Relaxed structures: MgCd2ZnSe4

In MgCd2ZnSe4, every Se atom was replaced by S or Te. Each began in the structure of MgCd2ZnSe4, and the atoms and the lattice relaxed within its symmetry.

MgCd2ZnSe4 (P-42m), relaxed in PBEsol (VASP):
{"group": "P-42m", "cell": {"a": 5.944, "c": 5.921}, "sites": [["Cd", "2f", 0, 0.5, 0.5], ["Mg", "1d", 0.5, 0.5, 0], ["Se", "4n", 0.2423, 0.2423, 0.2331], ["Zn", "1a", 0, 0, 0]]}

MgCd2ZnSe4 (P-42m), relaxed in LDA (GPAW):
{"group": "P-42m", "cell": {"a": 5.866, "c": 5.83}, "sites": [["Cd", "2f", 0, 0.5, 0.5], ["Mg", "1d", 0.5, 0.5, 0], ["Se", "4n", 0.2417, 0.2417, 0.2337], ["Zn", "1a", 0, 0, 0]]}

MgCd2ZnSe4 (P-42m), relaxed in GAM (VASP):
{"group": "P-42m", "cell": {"a": 6.118, "c": 6.138}, "sites": [["Cd", "2f", 0, 0.5, 0.5], ["Mg", "1d", 0.5, 0.5, 0], ["Se", "4n", 0.2455, 0.2455, 0.2308], ["Zn", "1a", 0, 0, 0]]}

MgCd2ZnSe4 (P-42m), relaxed in HSEsol (VASP):
{"group": "P-42m", "cell": {"a": 5.924, "c": 5.907}, "sites": [["Cd", "2f", 0, 0.5, 0.5], ["Mg", "1d", 0.5, 0.5, 0], ["Se", "4n", 0.243, 0.243, 0.2333], ["Zn", "1a", 0, 0, 0]]}

MgCd2ZnSe4 (P-42m), relaxed in AM05 (SIESTA):
{"group": "P-42m", "cell": {"a": 5.939, "c": 5.965}, "sites": [["Cd", "2f", 0, 0.5, 0.5], ["Mg", "1d", 0.5, 0.5, 0], ["Se", "4n", 0.2413, 0.2413, 0.2346], ["Zn", "1a", 0, 0, 0]]}

MgCd2ZnS4 (P-42m), relaxed in PBEsol (VASP):
{"group": "P-42m", "cell": {"a": 5.669, "c": 5.658}, "sites": [["Cd", "2f", 0, 0.5, 0.5], ["Mg", "1d", 0.5, 0.5, 0], ["S", "4n", 0.2423, 0.2423, 0.2309], ["Zn", "1a", 0, 0, 0]]}

MgCd2ZnS4 (P-42m), relaxed in LDA (GPAW):
{"group": "P-42m", "cell": {"a": 5.599, "c": 5.574}, "sites": [["Cd", "2f", 0, 0.5, 0.5], ["Mg", "1d", 0.5, 0.5, 0], ["S", "4n", 0.2416, 0.2416, 0.2315], ["Zn", "1a", 0, 0, 0]]}

MgCd2ZnS4 (P-42m), relaxed in GAM (VASP):
{"group": "P-42m", "cell": {"a": 5.778, "c": 5.81}, "sites": [["Cd", "2f", 0, 0.5, 0.5], ["Mg", "1d", 0.5, 0.5, 0], ["S", "4n", 0.2457, 0.2457, 0.2283], ["Zn", "1a", 0, 0, 0]]}

MgCd2ZnS4 (P-42m), relaxed in HSEsol (VASP):
{"group": "P-42m", "cell": {"a": 5.658, "c": 5.652}, "sites": [["Cd", "2f", 0, 0.5, 0.5], ["Mg", "1d", 0.5, 0.5, 0], ["S", "4n", 0.2432, 0.2432, 0.2312], ["Zn", "1a", 0, 0, 0]]}

MgCd2ZnS4 (P-42m), relaxed in AM05 (SIESTA):
{"group": "P-42m", "cell": {"a": 5.679, "c": 5.679}, "sites": [["Cd", "2f", 0, 0.5, 0.5], ["Mg", "1d", 0.5, 0.5, 0], ["S", "4n", 0.2411, 0.2411, 0.2326], ["Zn", "1a", 0, 0, 0]]}

MgCd2ZnTe4 (P-42m), relaxed in PBEsol (VASP):
{"group": "P-42m", "cell": {"a": 6.387, "c": 6.345}, "sites": [["Cd", "2f", 0, 0.5, 0.5], ["Mg", "1d", 0.5, 0.5, 0], ["Te", "4n", 0.2412, 0.2412, 0.2374], ["Zn", "1a", 0, 0, 0]]}

MgCd2ZnTe4 (P-42m), relaxed in LDA (GPAW):
{"group": "P-42m", "cell": {"a": 6.295, "c": 6.24}, "sites": [["Cd", "2f", 0, 0.5, 0.5], ["Mg", "1d", 0.5, 0.5, 0], ["Te", "4n", 0.2407, 0.2407, 0.2382], ["Zn", "1a", 0, 0, 0]]}

MgCd2ZnTe4 (P-42m), relaxed in GAM (VASP):
{"group": "P-42m", "cell": {"a": 6.6, "c": 6.599}, "sites": [["Cd", "2f", 0, 0.5, 0.5], ["Mg", "1d", 0.5, 0.5, 0], ["Te", "4n", 0.2444, 0.2444, 0.2354], ["Zn", "1a", 0, 0, 0]]}

MgCd2ZnTe4 (P-42m), relaxed in HSEsol (VASP):
{"group": "P-42m", "cell": {"a": 6.369, "c": 6.334}, "sites": [["Cd", "2f", 0, 0.5, 0.5], ["Mg", "1d", 0.5, 0.5, 0], ["Te", "4n", 0.2419, 0.2419, 0.2376], ["Zn", "1a", 0, 0, 0]]}

MgCd2ZnTe4 (P-42m), relaxed in AM05 (SIESTA):
{"group": "P-42m", "cell": {"a": 6.394, "c": 6.362}, "sites": [["Cd", "2f", 0, 0.5, 0.5], ["Mg", "1d", 0.5, 0.5, 0], ["Te", "4n", 0.2403, 0.2403, 0.2385], ["Zn", "1a", 0, 0, 0]]}

MgCd2ZnS4 (P-42m), held on the lattice of MgCd2ZnSe4, relaxed in PBEsol (VASP):
{"group": "P-42m", "cell": {"a": 5.944, "c": 5.921}, "sites": [["Cd", "2f", 0, 0.5, 0.5], ["Mg", "1d", 0.5, 0.5, 0], ["S", "4n", 0.2418, 0.2418, 0.2331], ["Zn", "1a", 0, 0, 0]]}

MgCd2ZnS4 (P-42m), held on the lattice of MgCd2ZnSe4, relaxed in LDA (GPAW):
{"group": "P-42m", "cell": {"a": 5.866, "c": 5.831}, "sites": [["Cd", "2f", 0, 0.5, 0.5], ["Mg", "1d", 0.5, 0.5, 0], ["S", "4n", 0.2409, 0.2409, 0.234], ["Zn", "1a", 0, 0, 0]]}

MgCd2ZnS4 (P-42m), held on the lattice of MgCd2ZnSe4, relaxed in GAM (VASP):
{"group": "P-42m", "cell": {"a": 6.118, "c": 6.138}, "sites": [["Cd", "2f", 0, 0.5, 0.5], ["Mg", "1d", 0.5, 0.5, 0], ["S", "4n", 0.2463, 0.2463, 0.2302], ["Zn", "1a", 0, 0, 0]]}

MgCd2ZnS4 (P-42m), held on the lattice of MgCd2ZnSe4, relaxed in HSEsol (VASP):
{"group": "P-42m", "cell": {"a": 5.924, "c": 5.907}, "sites": [["Cd", "2f", 0, 0.5, 0.5], ["Mg", "1d", 0.5, 0.5, 0], ["S", "4n", 0.2426, 0.2426, 0.2335], ["Zn", "1a", 0, 0, 0]]}

MgCd2ZnS4 (P-42m), held on the lattice of MgCd2ZnSe4, relaxed in HSE06 (VASP):
{"group": "P-42m", "cell": {"a": 5.982, "c": 5.981}, "sites": [["Cd", "2f", 0, 0.5, 0.5], ["Mg", "1d", 0.5, 0.5, 0], ["S", "4n", 0.244, 0.244, 0.2328], ["Zn", "1a", 0, 0, 0]]}

MgCd2ZnS4 (P-42m), held on the lattice of MgCd2ZnSe4, relaxed in AM05 (SIESTA):
{"group": "P-42m", "cell": {"a": 5.94, "c": 5.964}, "sites": [["Cd", "2f", 0, 0.5, 0.5], ["Mg", "1d", 0.5, 0.5, 0], ["S", "4n", 0.2398, 0.2398, 0.2351], ["Zn", "1a", 0, 0, 0]]}
